Magnetic moments of Sc4MnGa3 (I4/mcm)

The starting structure is that of Zr4NbGa3 (I4/mcm), with Nb replaced by Mn, and Zr replaced by Sc.

VASP relaxed the atoms and the lattice in PBE, with PBE PAW potentials (Sc_sv, Mn_pv, Ga_d), a 520 eV cutoff, Gaussian smearing of 0.1 eV and 5×5×5 k-points along the computed cell's own vectors. The spins are collinear and spin–orbit coupling is left out, so no moment has an orbital part. An atom's moment is the part within a sphere round it, so the atoms' moments needn't add up to the cell's. In a test, such moments on V to Ni lay typically 0.2 to 0.4 μB from measured ordered moments. In a test, a search of spin orders like the one below ended with antiparallel spins for three in four known antiferromagnets, and with parallel ones for seven in eight ferromagnets.

Computing times, on virtual CPUs of a shared server
Method | k-points | Work | Runs | Total CPU time
PBE (VASP) | 5×5×5 | 1 cell of 16 atoms, relaxed | 7 | 3.1 h
A total includes any relaxation, mostly from another method's geometry, and further runs for band edges, spin states, other properties or references, whose cells and meshes can differ.

The PBE formation energy is against the pure elements, each relaxed by the same method, and has no fitted corrections. In a test on known compounds, such values lay typically 0.05 eV per atom from measured enthalpies, and over 0.18 in one case of ten. It doesn't show whether the crystal is stable against other compounds.

Net spin moment of the 16-atom cell: PBE gives 0.00 μB
Formation energy: PBE gives −0.480 eV/atom
Volume: PBE gives 18.93 Å³ per atom

In PBE the state given has antiparallel spins that cancel, and no gap or one of under 0.1 eV. Its spins started with sizes of 4 μB on Mn. The crystal was first relaxed from a start with parallel spins, and one other pattern of signs was then tried at that geometry. That lay 184 meV per atom of Mn below the first state, so it was relaxed in its turn and is the one given. The first had parallel spins, with a net moment of 5.85 μB for this cell. An order that wasn't tried may lie lower. The relaxation kept the symmetry of the atoms and their starting spins. Any distortions of under 0.02 Å were then averaged out.

The crystal is tetragonal (I4/mcm). Its 16-atom cell in extended XYZ format, in Å:
16
Lattice="-5.3629 5.3629 2.6331 5.3629 -5.3629 2.6331 5.3629 5.3629 -2.6331" pbc="T T T"
Sc 2.371 0.888 0
Sc 2.992 4.475 2.633
Sc 2.992 6.251 0
Sc 2.371 -0.888 2.633
Sc 0.888 8.355 0
Sc 4.475 -2.992 2.633
Sc 0.888 2.371 2.633
Sc 4.475 2.992 0
Mn 0 5.363 1.317
Mn 5.363 0 1.317
Ga 6.995 1.633 0
Ga -1.633 3.73 2.633
Ga 3.73 1.633 2.633
Ga 1.633 3.73 0
Ga 0 0 3.95
Ga 0 0 1.317

Spin moments in μB, in the same order of atoms:
PBE: 0.00 0.00 0.00 0.00 0.00 0.00 0.00 0.00 3.23 −3.23 0.00 0.00 0.00 0.00 0.00 0.00